Relaxed structures: In2Ga5P2As5

One point defect at a time was put into In2Ga5P2As5: As vacancy (site 3 of 5); P-on-As antisite (site 4 of 5); As vacancy (site 5 of 5). The perfect cell has 28 atoms. Its lattice was held, and the atoms relaxed.

In2Ga5P2As5 (Imm2), relaxed in r2SCAN+D3(BJ):
{"group": "Imm2", "cell": {"a": 4.023, "b": 4.031, "c": 40.073}, "sites": [["As", "2b", 0, 0.5, 0.0334], ["As", "2b", 0, 0.5, 0.1841], ["As", "2b", 0, 0.5, 0.318], ["As", "2b", 0, 0.5, 0.4637], ["As", "2b", 0, 0.5, 0.6028], ["Ga", "2a", 0, 0, 0.2836], ["Ga", "2a", 0, 0, 0.4289], ["Ga", "2a", 0, 0, 0.5683], ["Ga", "2a", 0, 0, 0.7186], ["Ga", "2a", 0, 0, 0.9986], ["In", "2a", 0, 0, 0.1435], ["In", "2a", 0, 0, 0.8586], ["P", "2b", 0, 0.5, 0.7511], ["P", "2b", 0, 0.5, 0.8968]]}

A neutral As vacancy (site 3 of 5) in In2Ga5P2As5 (Imm2), 28-atom cell, relaxed in r2SCAN:
27
Lattice="4.0414 -4.0498 0 4.0414 4.0498 0 2.0207 -2.0249 20.1454" pbc="T T T"
Ga 0.03 0 0.122
Ga 4.012 0 0.122
As 6.062 0 1.493
As 2.021 0 1.594
Ga 6.062 -1.953 2.984
Ga 6.062 1.953 2.984
P 4.041 -2.025 4.297
P 4.041 2.025 4.296
In 4.463 -4.051 5.867
In 3.62 0.001 5.867
As 6.062 0 7.103
Ga 6.062 -1.913 8.582
Ga 6.062 1.913 8.582
P 4.041 -2.025 9.887
P 4.041 2.025 9.886
Ga 4.048 0.001 11.243
Ga 8.076 -0.001 11.243
As 6.062 -4.05 12.653
As 6.062 0 12.654
In 2.025 -2.021 14.327
In 6.057 -2.029 14.327
As 4.041 -2.025 15.991
As 8.083 -2.025 15.977
Ga 4.041 0.008 17.407
Ga 8.083 -0.008 17.407
As 6.062 -4.05 18.833
As 6.062 0 18.832

A neutral As vacancy (site 3 of 5) in In2Ga5P2As5 (Imm2), 28-atom cell, relaxed in PBEsol:
27
Lattice="4.0352 -4.0422 0 4.0352 4.0422 0 2.0176 -2.0211 20.064" pbc="T T T"
Ga 0.036 0.001 0.138
Ga 3.999 -0.001 0.138
As 6.053 0 1.503
As 2.018 0 1.623
Ga 6.053 -1.941 3.005
Ga 6.053 1.941 3.005
P 4.035 -2.021 4.317
P 4.035 2.021 4.315
In 4.472 -4.043 5.879
In 3.598 0.001 5.879
As 6.053 0 7.047
Ga 6.053 -1.932 8.511
Ga 6.053 1.932 8.511
P 4.035 -2.021 9.817
P 4.035 2.021 9.816
Ga 4.051 0.001 11.168
Ga 8.055 -0.001 11.168
As 6.053 -4.042 12.573
As 6.053 0 12.592
In 2.024 -2.011 14.254
In 6.046 -2.032 14.254
As 4.035 -2.021 15.919
As 8.07 -2.021 15.901
Ga 4.036 0.01 17.335
Ga 8.069 -0.01 17.335
As 6.053 -4.042 18.763
As 6.053 0 18.765

A neutral P-on-As antisite (site 4 of 5) in In2Ga5P2As5 (Imm2), 28-atom cell, relaxed in r2SCAN:
28
Lattice="4.0414 -4.0498 0 4.0414 4.0498 0 2.0207 -2.0249 20.1454" pbc="T T T"
Ga 0.044 0 0.1
Ga 3.997 0 0.1
P 2.021 0 1.463
As 6.062 0 1.459
Ga 6.062 -2.065 2.821
Ga 2.021 -1.985 2.821
P 4.041 -2.025 4.125
P 4.041 2.025 4.124
In 4.055 0 5.667
In 8.069 0 5.667
As 2.021 0 7.298
As 6.062 0 7.321
Ga 2.021 -2.019 8.704
Ga 6.061 -2.031 8.704
P 4.041 -2.025 10.024
P 4.041 2.025 10.021
Ga 4.043 0.002 11.338
Ga 8.081 -0.002 11.338
As 6.062 -4.05 12.736
As 6.062 0 12.739
In 2.029 -2.024 14.378
In 6.054 -2.026 14.378
As 4.041 -2.025 16.037
As 8.083 -2.025 16.012
Ga 4.042 0.014 17.422
Ga 8.082 -0.014 17.422
As 6.062 -4.05 18.836
As 6.062 0 18.836

A neutral P-on-As antisite (site 4 of 5) in In2Ga5P2As5 (Imm2), 28-atom cell, relaxed in PBEsol:
28
Lattice="4.0352 -4.0422 0 4.0352 4.0422 0 2.0176 -2.0211 20.064" pbc="T T T"
Ga 0.047 0 0.105
Ga 3.989 0 0.105
P 2.018 0 1.463
As 6.053 0 1.458
Ga 6.053 -2.063 2.816
Ga 2.018 -1.979 2.816
P 4.035 -2.021 4.111
P 4.035 2.021 4.111
In 4.05 0 5.642
In 8.055 0 5.642
As 2.018 0 7.264
As 6.053 0 7.289
Ga 2.019 -2.014 8.668
Ga 6.052 -2.028 8.668
P 4.035 -2.021 9.981
P 4.035 2.021 9.977
Ga 4.038 0.003 11.288
Ga 8.068 -0.003 11.288
As 6.053 -4.042 12.682
As 6.053 0 12.687
In 2.028 -2.02 14.317
In 6.043 -2.023 14.317
As 8.07 -2.021 15.941
As 4.035 -2.021 15.971
Ga 4.036 0.016 17.351
Ga 8.07 -0.016 17.351
As 6.053 -4.042 18.762
As 6.053 0 18.762

A neutral As vacancy (site 5 of 5) in In2Ga5P2As5 (Imm2), 28-atom cell, relaxed in r2SCAN:
27
Lattice="4.0414 -4.0498 0 4.0414 4.0498 0 2.0207 -2.0249 20.1454" pbc="T T T"
As 5.757 -0.056 1.3
As 1.716 0.051 1.3
Ga 5.813 2.023 2.7
Ga 5.875 -2.027 2.786
P 3.83 -2.028 4.053
P 3.86 2.023 4.089
In 3.927 -0.016 5.635
In 7.968 0.012 5.637
As 1.93 0.001 7.304
As 5.968 -0.006 7.305
Ga 6.044 -2.027 8.721
Ga 6.038 2.023 8.716
P 4.041 -2.031 10.06
P 4.042 2.026 10.063
Ga 4.075 -4.051 11.408
Ga 4.084 -0.003 11.387
As 6.139 -4.052 12.819
As 6.109 -0.003 12.824
In 2.189 -2.024 14.487
In 6.231 -2.03 14.487
As 4.228 -2.223 16.199
As 8.27 -1.831 16.199
Ga 4.695 -0.002 16.938
Ga 4.674 -4.052 18.246
As 6.221 -0.002 18.783
Ga 5.728 -2.106 19.981
Ga 9.77 -1.948 19.981

A neutral As vacancy (site 5 of 5) in In2Ga5P2As5 (Imm2), 28-atom cell, relaxed in PBEsol:
27
Lattice="4.0352 -4.0422 0 4.0352 4.0422 0 2.0176 -2.0211 20.064" pbc="T T T"
As 5.754 -0.056 1.28
As 1.719 0.051 1.28
Ga 5.814 2.019 2.68
Ga 5.882 -2.024 2.77
P 3.832 -2.024 4.026
P 3.865 2.02 4.07
In 3.922 -0.02 5.604
In 7.958 0.015 5.608
As 1.927 0.002 7.271
As 5.958 -0.006 7.27
Ga 6.034 -2.023 8.689
Ga 6.028 2.019 8.683
P 4.031 -2.028 10.023
P 8.068 -2.018 10.027
Ga 4.071 -0.003 11.344
Ga 4.066 -4.043 11.373
As 6.125 -4.044 12.784
As 6.089 -0.003 12.782
In 2.16 -2.025 14.446
In 6.196 -2.021 14.447
As 4.197 -2.244 16.157
As 8.233 -1.803 16.158
Ga 4.681 -0.002 16.858
Ga 4.702 -4.044 18.174
As 6.239 -0.002 18.689
Ga 5.729 -2.109 19.883
Ga 9.764 -1.939 19.883

A neutral As vacancy (site 5 of 5) in In2Ga5P2As5 (Imm2), 28-atom cell, relaxed in r2SCAN+D3(BJ):
27
Lattice="4.0233 -4.031 0 4.0233 4.031 0 2.0116 -2.0155 20.0364" pbc="T T T"
As 5.737 -0.058 1.283
As 1.714 0.053 1.283
Ga 5.789 2.013 2.675
Ga 5.857 -2.018 2.765
P 3.814 -2.019 4.021
P 3.847 2.014 4.063
In 3.912 -0.018 5.6
In 7.935 0.014 5.603
As 1.922 0.001 7.265
As 5.942 -0.006 7.265
Ga 6.017 -2.018 8.676
Ga 6.01 2.013 8.67
P 4.02 -2.022 10.007
P 8.045 -2.013 10.012
Ga 4.062 -0.003 11.327
Ga 4.054 -4.032 11.352
As 6.107 -4.033 12.757
As 6.075 -0.003 12.758
In 2.17 -2.017 14.418
In 6.194 -2.018 14.419
As 4.198 -2.219 16.125
As 8.222 -1.816 16.125
Ga 4.664 -0.002 16.858
Ga 4.666 -4.033 18.146
As 6.202 -0.002 18.683
Ga 5.711 -2.108 19.861
Ga 9.734 -1.928 19.861
